Crystal record: Sc4PAsBi2 (P2/m)

The starting structure is a calculated one from the Alexandria database (agm004837524).

The geometry is from r2SCAN (VASP, 450 eV cutoff) under symmetry constraints. Values from PBEsol (VASP), the machine-learned potential MACE-MPA-0 and OFR2 (VASP) follow a separate relaxation.

Computing times, on virtual CPUs of a shared Intel Xeon server
Method | k-points | One run
r2SCAN (VASP) | 5×9×5 | not given
r2SCAN (GPAW) | 5×9×5 | 5.3 min on 8 CPUs
PBEsol (VASP) | 5×9×5 | not given
r2SCAN+rVV10 (VASP) | 5×9×5 | not given
OFR2 (VASP) | 5×9×5 | not given
HSE06 (VASP) | 6×10×6 | not given
MACE-MPA-0 | n/a | under 1 s on 1 CPU
One run is the wall time to compute the 8-atom cell from scratch, at fixed geometry with those k-points, plus any analysis of its bands, orbitals and charges, which differs between methods. HSE06 (VASP) takes its exact exchange from every second k-point along each axis.

The formation energy's elemental references include orthorhombic P. OFR2 is an orbital-free form of r2SCAN, made for metals, which takes the density's Laplacian in place of the kinetic energy density. The density of states is a broadened average over interpolated bands, and can be 20% or more from the value at the Fermi level itself. The k-mesh alone can make changes of about 3% in the density of states, so its trend here is hardly resolved.

The crystal is monoclinic (P2/m). Its primitive cell in fractional coordinates:
a, b, c = 6.897, 3.984, 7.125 Å; α, β, γ = 90°, 108.86°, 90°
P 0.5 0 0.5
Sc 0.2442 0 0.7191
Sc 0.7558 0 0.2809
Sc 0.265 0.5 0.2831
Sc 0.735 0.5 0.7169
As 0 0.5 0.5
Bi 0 0 0
Bi 0.5 0.5 0

Property | Method and value
Formation energy (eV/atom) | r2SCAN gives −1.219, PBEsol gives −1.081, MACE-MPA-0 gives −1.037, OFR2 gives −1.144
Volume per atom (Å³) | r2SCAN gives 23.16, PBEsol gives 22.31, MACE-MPA-0 gives 23.07, OFR2 gives 22.58
Bulk modulus (GPa) | MACE-MPA-0 gives 77
Density of states at E_F (states/eV per atom) | r2SCAN gives 0.21, PBEsol gives 0.37, OFR2 gives 0.24

It has no band gap in r2SCAN, and the states at the Fermi level are mainly Sc d and Bi p. It has none in HSE06 either.

At 0 K, MACE-MPA-0 finds no imaginary vibration in a supercell of 32 atoms.